Relaxed structures: CdCoC2O6

In CdCoC2O6, one O atom in 24 was replaced by N, S or Cl. All runs used one cell of 40 atoms, in which the atoms and the lattice relaxed.

CdCoC2O6 (R-3), spin-polarized, relaxed in HISS:
{"group": "R-3", "cell": {"a": 4.778, "c": 15.626}, "sites": [["C", "6c", 0, 0, 0.2444], ["Cd", "3a", 0, 0, 0], ["Co", "3b", 0, 0, 0.5], ["O", "18f", 0.02, 0.2757, 0.245]]}

N substituting for O in CdCoC2O6 (R-3), 1 in 24, spin-polarized, relaxed in r2SCAN:
40
Lattice="4.8052 -2.7992 5.2117 -0.0003 5.4935 5.1566 -4.7824 -2.7857 5.198" pbc="T T T"
O 0.734 -1.068 3.814
O -1.269 -0.094 3.781
C 0.014 -0.006 3.791
O 0.573 1.153 3.809
Cd -0.006 -2.752 5.222
Cd -2.38 1.354 5.184
Cd 0.001 5.487 5.155
O -3.156 -0.352 6.51
O 1.299 2.815 6.548
O -0.706 3.787 6.539
O -2.937 -2.57 6.599
O 1.858 -2.584 6.594
C -2.392 -1.397 6.583
C 2.417 -1.431 6.607
O 3.696 -1.329 6.58
N -1.072 -1.248 6.597
O 1.695 -0.361 6.615
O -0.544 1.568 6.553
C 0.016 2.721 6.559
Co -0.037 -0.159 7.711
Co -2.377 -4.185 7.806
Co 4.801 -0.045 7.801
Co -2.383 4.098 7.754
O 0.744 -3.89 9.021
O -1.258 -2.918 9.038
C 0.025 -2.826 9.021
O 0.584 -1.668 9.028
O -1.642 0.263 8.985
O 3.105 0.261 9.003
O -3.65 1.233 8.987
O 1.086 1.215 8.961
C -2.367 1.33 8.967
C 2.369 1.318 8.979
O -1.811 2.484 8.963
O 2.928 2.477 9.005
Cd -2.375 -1.44 10.387
O -0.703 0.998 11.748
O -0.55 -1.222 11.778
C 0.016 -0.067 11.77
O 1.299 0.02 11.761

N substituting for O in CdCoC2O6 (R-3), 1 in 24, spin-polarized, relaxed in PBEsol:
40
Lattice="4.7932 -2.7846 5.1669 0.0033 5.4691 5.1113 -4.7725 -2.7764 5.1523" pbc="T T T"
O -1.272 -0.103 3.738
C 0.015 -0.008 3.749
O 0.744 -1.07 3.763
O 0.569 1.159 3.775
Cd -2.377 1.329 5.147
Cd -0.023 -2.725 5.202
O -2.944 -2.58 6.545
O 1.875 -2.586 6.545
C -2.378 -1.401 6.531
O 3.715 -1.32 6.535
N -1.064 -1.25 6.526
O -3.163 -0.353 6.486
O 1.705 -0.356 6.542
O -0.544 1.562 6.5
C 0.015 2.717 6.508
O 1.305 2.813 6.5
O -0.71 3.786 6.492
C 2.428 -1.424 6.552
Co -0.041 -0.161 7.617
Co -2.376 -4.16 7.728
Co 4.791 -0.047 7.729
Co -2.375 4.077 7.684
O 0.752 -3.882 8.93
C 0.026 -2.814 8.933
O 0.583 -1.654 8.942
O -1.635 0.267 8.925
O 3.106 0.261 8.926
O -3.662 1.217 8.892
O 1.08 1.218 8.905
C -2.37 1.323 8.882
C 2.364 1.322 8.903
O -1.823 2.489 8.868
O 2.931 2.487 8.91
O -1.262 -2.917 8.952
Cd -2.367 -1.433 10.289
Cd -4.762 2.688 10.257
O -0.547 -1.237 11.677
C 0.016 -0.075 11.678
O 1.302 0.021 11.667
O -0.712 0.988 11.665

N substituting for O in CdCoC2O6 (R-3), 1 in 24, spin-polarized, relaxed in HISS:
40
Lattice="4.792 -2.7758 5.2399 0.0012 5.4868 5.2043 -4.7844 -2.7727 5.2345" pbc="T T T"
O 0.719 -1.051 3.834
O -1.261 -0.084 3.829
C 0.009 0.003 3.822
O 0.566 1.148 3.838
Cd 0.005 -2.739 5.22
Cd 2.398 1.35 5.224
Cd -0.002 5.473 5.208
O -3.136 -0.35 6.521
O 1.847 -2.549 6.626
C -2.428 -1.403 6.624
C 2.41 -1.41 6.633
N -1.108 -1.293 6.627
O 3.68 -1.325 6.617
O 1.706 -0.349 6.629
O -0.548 1.571 6.603
C 0.009 2.713 6.61
O 1.279 2.804 6.601
O -0.703 3.77 6.591
O -2.977 -2.549 6.684
Co 0.004 -0.095 7.844
Co -2.386 4.097 7.822
Co 2.403 4.09 7.833
C -2.389 1.339 9.048
O 0.716 -3.866 9.079
O -1.254 -2.878 9.085
C 0.018 -2.804 9.082
O 0.583 -1.664 9.102
O -1.686 0.279 9.068
O 3.096 0.291 9.063
O -3.662 1.259 9.056
O 1.116 1.264 9.059
C 2.385 1.348 9.054
O -1.828 2.479 9.05
O 2.952 2.488 9.071
Cd 2.414 -1.396 10.455
O -0.565 -1.174 11.85
C 0.004 -0.035 11.846
O 1.275 0.04 11.836
O -0.699 1.025 11.826
Co 0.001 -2.792 13.074

N substituting for O in CdCoC2O6 (R-3), 1 in 24, spin-polarized, relaxed in HSE06:
40
Lattice="4.8094 -2.7938 5.2813 -0.0001 5.4998 5.2343 -4.7974 -2.7868 5.2739" pbc="T T T"
O -1.267 -0.09 3.85
C 0.01 -0.001 3.846
O 0.725 -1.061 3.861
O 0.569 1.151 3.862
Cd -0.001 5.489 5.237
Cd -0.001 -2.748 5.273
Cd 2.406 1.348 5.262
O -3.145 -0.354 6.577
O -0.548 1.568 6.647
O 1.288 2.81 6.644
O -0.705 3.779 6.634
O -2.963 -2.563 6.723
O 1.857 -2.573 6.68
C -2.417 -1.405 6.677
C 2.418 -1.426 6.688
N -1.093 -1.283 6.688
O 3.694 -1.334 6.669
O 1.705 -0.361 6.687
C 0.011 2.717 6.654
Co -0.016 -0.13 7.869
Co 4.802 -0.031 7.901
Co -2.392 4.102 7.871
Co 2.41 4.096 7.883
O 0.727 -3.886 9.15
C 0.018 -2.823 9.149
O -1.682 0.267 9.122
O 3.104 0.278 9.126
O -3.671 1.249 9.119
O 1.107 1.247 9.11
C -2.391 1.333 9.105
C 2.383 1.337 9.112
O -1.829 2.48 9.105
O 2.95 2.485 9.132
O -1.259 -2.904 9.16
O 0.581 -1.672 9.161
Cd 2.423 -1.418 10.531
O -0.562 -1.2 11.938
C 0.007 -0.053 11.934
O 1.285 0.026 11.924
O -0.703 1.01 11.913

S substituting for O in CdCoC2O6 (R-3), 1 in 24, spin-polarized, relaxed in r2SCAN:
40
Lattice="4.815 -2.7092 5.2124 0.0105 5.6383 5.319 -4.8787 -2.7582 5.2449" pbc="T T T"
O -1.279 -0.018 3.719
O 0.723 -1.021 3.763
C 0.001 0.044 3.784
O 0.566 1.203 3.908
Cd -2.359 1.379 5.328
Cd 2.411 1.456 5.285
S -1.002 -1.154 6.493
O 1.868 -2.455 6.597
C -2.701 -1.342 6.638
C 2.434 -1.3 6.644
O 3.714 -1.201 6.595
O -3.21 -2.501 6.68
O -3.383 -0.267 6.667
O 1.73 -0.22 6.714
C 0.006 2.912 6.711
O 1.292 2.999 6.688
O -0.728 3.966 6.675
O -0.552 1.755 6.751
Co 4.768 0.103 7.92
Co 0.039 0.132 8.014
O 0.702 -3.762 9.072
O -1.303 -2.786 9.111
C -0.019 -2.693 9.12
O 1.155 1.378 9.142
C -2.474 1.483 9.138
C 2.443 1.481 9.131
O -1.91 2.639 9.118
O 2.98 2.642 9.112
O 0.557 -1.54 9.202
O -1.737 0.424 9.174
O 3.153 0.417 9.17
O -3.756 1.38 9.155
Cd 0.045 2.759 10.42
Cd 4.768 2.93 10.476
O -0.639 -1.042 11.945
C -0.054 0.104 11.944
O 1.231 0.192 11.895
O -0.765 1.179 11.957
Co 2.388 1.556 13.12
Co -2.454 1.533 13.154

S substituting for O in CdCoC2O6 (R-3), 1 in 24, spin-polarized, relaxed in PBEsol:
40
Lattice="4.8066 -2.7066 5.1774 0.0129 5.6087 5.2686 -4.8554 -2.7496 5.1991" pbc="T T T"
O 0.736 -1.023 3.725
O -1.28 -0.032 3.706
C 0.006 0.042 3.754
O 0.566 1.208 3.869
Cd 2.41 1.446 5.239
Cd -2.353 1.38 5.281
S -0.966 -1.151 6.465
O -3.181 -2.508 6.624
O 1.873 -2.467 6.566
C -2.672 -1.345 6.582
C 2.439 -1.307 6.601
O 3.725 -1.207 6.557
O -3.359 -0.265 6.603
O 1.3 2.979 6.637
O -0.729 3.948 6.623
O 1.732 -0.225 6.654
O -0.549 1.729 6.694
C 0.01 2.891 6.657
Co 0.044 0.112 7.929
Co 4.767 0.091 7.855
O 0.715 -3.762 8.995
O -1.298 -2.784 9.028
C -0.009 -2.69 9.042
O -1.899 2.631 9.027
O 2.973 2.631 9.033
O 0.566 -1.532 9.123
O -1.72 0.41 9.093
O 3.157 0.397 9.085
O 1.147 1.35 9.067
O -3.748 1.363 9.067
C -2.461 1.468 9.051
C 2.439 1.463 9.051
Cd 0.043 2.743 10.324
Cd 4.762 2.901 10.388
O -0.622 -1.063 11.849
O 1.248 0.184 11.81
C -0.04 0.09 11.852
O -0.761 1.165 11.861
Co -2.433 1.515 13.037
Co 2.393 1.535 13.017

S substituting for O in CdCoC2O6 (R-3), 1 in 24, spin-polarized, relaxed in HISS:
40
Lattice="4.7985 -2.6953 5.2436 0.0142 5.6301 5.3582 -4.8552 -2.7446 5.2698" pbc="T T T"
O -1.264 -0.008 3.747
O 0.711 -1.011 3.779
C 0.003 0.047 3.807
O 0.569 1.19 3.93
Cd 2.399 1.456 5.321
Cd -2.346 1.385 5.359
S -0.994 -1.151 6.515
O 1.864 -2.43 6.636
O 3.691 -1.194 6.633
O -3.189 -2.475 6.705
C -2.68 -1.33 6.672
C 2.424 -1.289 6.683
O -3.348 -0.265 6.708
O 1.729 -0.219 6.748
C 0.009 2.909 6.748
O 1.281 2.99 6.729
O -0.713 3.956 6.71
O -0.549 1.767 6.784
Co 4.751 0.113 7.968
Co 0.052 0.156 8.083
O 0.692 -3.735 9.132
O -1.284 -2.755 9.164
C -0.013 -2.672 9.176
O -1.732 0.435 9.232
O 3.131 0.435 9.227
O -3.725 1.391 9.213
O 1.165 1.407 9.213
C -2.457 1.487 9.194
C 2.441 1.495 9.196
O -1.892 2.627 9.171
O 2.983 2.639 9.182
O 0.564 -1.535 9.261
Cd 0.046 2.767 10.487
Cd 4.757 2.937 10.554
O -0.632 -1.014 12.011
C -0.046 0.116 12.012
O 1.225 0.197 11.966
O -0.745 1.184 12.024
Co -2.433 1.543 13.233
Co 2.387 1.568 13.206

S substituting for O in CdCoC2O6 (R-3), 1 in 24, spin-polarized, relaxed in HSE06:
40
Lattice="4.8198 -2.7069 5.285 0.0159 5.6464 5.3949 -4.8794 -2.7597 5.3121" pbc="T T T"
O 0.721 -1.016 3.804
O -1.269 -0.016 3.773
C 0.006 0.045 3.832
O 0.57 1.197 3.957
Cd -2.353 1.38 5.401
Cd 2.412 1.457 5.36
S -0.999 -1.143 6.559
O 1.871 -2.447 6.697
C -2.695 -1.34 6.725
C 2.434 -1.298 6.736
O 3.708 -1.201 6.685
O -3.199 -2.494 6.758
O -3.371 -0.273 6.765
O 1.732 -0.223 6.796
O -0.547 1.766 6.839
C 0.012 2.915 6.8
O 1.291 2.999 6.78
O -0.716 3.967 6.759
Co 4.771 0.109 8.031
Co 0.05 0.145 8.143
O 0.698 -3.755 9.204
O -1.291 -2.77 9.225
C -0.013 -2.687 9.242
O -1.903 2.631 9.237
O 0.567 -1.543 9.327
O -1.739 0.427 9.3
O 3.144 0.429 9.292
O -3.744 1.387 9.283
O 1.164 1.403 9.283
C -2.469 1.484 9.261
C 2.447 1.494 9.266
O 2.991 2.646 9.252
Cd 0.042 2.773 10.57
Cd 4.779 2.941 10.631
O -0.635 -1.031 12.106
C -0.047 0.108 12.107
O 1.231 0.191 12.059
O -0.751 1.18 12.119
Co -2.444 1.536 13.332
Co 2.401 1.565 13.305

Cl substituting for O in CdCoC2O6 (R-3), 1 in 24, spin-polarized, relaxed in r2SCAN:
40
Lattice="4.848 -2.7314 5.1956 -0.0072 5.6549 5.3027 -4.8804 -2.7419 5.2197" pbc="T T T"
O 0.706 -1.031 3.807
O -1.295 -0.027 3.832
C -0.008 0.043 3.822
O 0.574 1.194 3.85
Cd -2.41 1.507 5.258
Cd 2.421 1.469 5.262
O -3.194 -2.504 6.632
O 1.869 -2.468 6.563
C -2.772 -1.346 6.604
C 2.458 -1.316 6.6
Cl -0.977 -1.201 6.59
O 3.744 -1.25 6.59
O -3.339 -0.248 6.62
O 1.765 -0.236 6.637
O -0.58 1.738 6.648
C -0.022 2.896 6.663
O 1.262 2.989 6.658
O -0.754 3.962 6.675
Co 2.4 -4.09 7.804
Co 4.797 0.115 7.882
Co 2.418 4.274 7.902
Co 0.066 0.141 7.974
O 0.713 -3.787 9.07
O -1.292 -2.794 9.073
C -0.006 -2.711 9.109
O 3.212 0.44 9.11
O -1.742 0.458 9.144
O -3.756 1.425 9.109
O 1.203 1.359 9.094
C -2.472 1.514 9.127
C 2.477 1.49 9.076
O -1.906 2.679 9.146
O 2.997 2.66 9.064
O 0.567 -1.562 9.188
Cd 0.09 2.751 10.319
Cd 4.746 2.883 10.43
O -0.621 -0.993 11.887
C -0.037 0.151 11.878
O 1.252 0.231 11.856
O -0.744 1.232 11.865

Cl substituting for O in CdCoC2O6 (R-3), 1 in 24, spin-polarized, relaxed in PBEsol:
40
Lattice="4.8302 -2.7112 5.1521 0.0018 5.6326 5.2601 -4.8611 -2.7311 5.1696" pbc="T T T"
O 0.722 -1.026 3.767
O -1.291 -0.031 3.796
C -0.002 0.047 3.787
O 0.577 1.206 3.821
Cd -2.39 1.497 5.217
Cd 2.417 1.466 5.22
O 1.854 -2.459 6.518
C -2.76 -1.34 6.543
Cl -0.968 -1.182 6.529
O 3.728 -1.224 6.533
O -3.179 -2.506 6.575
C 2.44 -1.304 6.557
O -3.338 -0.239 6.557
O 1.739 -0.219 6.609
O -0.561 1.71 6.623
C -0.007 2.88 6.623
O 1.28 2.978 6.615
O -0.749 3.941 6.62
Co 2.394 -4.066 7.737
Co 4.789 0.123 7.818
Co 2.417 4.269 7.833
Co 0.071 0.137 7.909
O 0.719 -3.757 8.988
O -1.294 -2.765 8.975
C -0.004 -2.683 9.013
O -1.709 0.446 9.035
O 3.21 0.439 9.03
O -3.733 1.406 9.03
O 1.192 1.36 9.007
C -2.447 1.507 9.036
C 2.473 1.493 8.995
O 2.992 2.668 8.986
O 0.571 -1.524 9.082
O -1.885 2.675 9.061
Cd 0.096 2.752 10.236
Cd 4.739 2.88 10.342
O -0.613 -0.998 11.784
C -0.031 0.154 11.777
O 1.26 0.24 11.757
O -0.747 1.235 11.767

Cl substituting for O in CdCoC2O6 (R-3), 1 in 24, spin-polarized, relaxed in HISS:
40
Lattice="4.8267 -2.7553 5.2429 -0.0323 5.6306 5.3356 -4.849 -2.7309 5.2762" pbc="T T T"
O 0.697 -1.044 3.825
C -0.006 0.024 3.837
O 0.576 1.161 3.842
O -1.276 -0.043 3.874
Cd 2.39 1.442 5.305
O 1.866 -2.486 6.614
C 2.449 -1.343 6.631
O 1.769 -0.28 6.6
O -0.605 1.771 6.602
O -3.132 -2.489 6.683
C -2.698 -1.343 6.683
O 3.728 -1.288 6.661
Cl -0.956 -1.202 6.669
O -3.28 -0.265 6.692
C -0.047 2.9 6.687
O 1.229 2.981 6.72
O -0.756 3.968 6.721
Co 2.391 -4.108 7.873
Co 4.763 0.075 7.939
Co 2.386 4.225 7.972
Co 0.042 0.136 8.062
O -1.286 -2.83 9.148
O 2.99 2.62 9.132
O 0.697 -3.822 9.158
C -0.008 -2.753 9.213
O 3.166 0.418 9.162
O -3.772 1.425 9.184
O 1.197 1.361 9.209
C -2.497 1.497 9.227
C 2.451 1.469 9.153
O -1.927 2.647 9.217
O 0.55 -1.628 9.347
O -1.791 0.454 9.305
Cd 0.041 2.713 10.405
Cd 2.408 -1.238 10.525
Cd 4.714 2.846 10.527
O -0.635 -1.013 12.01
C -0.057 0.12 11.997
O 1.215 0.198 11.965
O -0.758 1.191 11.985

Cl substituting for O in CdCoC2O6 (R-3), 1 in 24, spin-polarized, relaxed in HSE06:
40
Lattice="4.8487 -2.7685 5.2846 -0.0301 5.6454 5.3696 -4.8718 -2.7472 5.3172" pbc="T T T"
O 0.706 -1.05 3.851
O -1.281 -0.05 3.901
C -0.003 0.022 3.865
O 0.578 1.167 3.872
Cd 2.407 1.444 5.342
O -3.151 -2.514 6.731
O 1.878 -2.499 6.674
C -2.721 -1.36 6.73
C 2.464 -1.35 6.688
O 3.749 -1.293 6.715
Cl -0.953 -1.212 6.737
O -3.304 -0.275 6.745
O 1.779 -0.28 6.659
O -0.6 1.766 6.651
C -0.044 2.905 6.733
O 1.239 2.987 6.768
O -0.76 3.976 6.763
Co 2.404 -4.128 7.934
Co 4.784 0.069 8.002
Co 2.398 4.234 8.028
Co 0.044 0.122 8.105
O 0.706 -3.844 9.228
O -1.291 -2.853 9.223
O 3.176 0.41 9.226
O -3.785 1.416 9.247
C 2.453 1.464 9.215
O 2.993 2.624 9.199
C -0.006 -2.771 9.284
O 1.19 1.352 9.263
C -2.503 1.492 9.288
O -1.933 2.65 9.272
O 0.55 -1.636 9.415
O -1.787 0.446 9.368
Cd 0.041 2.72 10.485
Cd 2.422 -1.255 10.606
Cd 4.732 2.847 10.596
O -0.634 -1.031 12.104
C -0.055 0.11 12.088
O 1.224 0.192 12.053
O -0.763 1.184 12.076
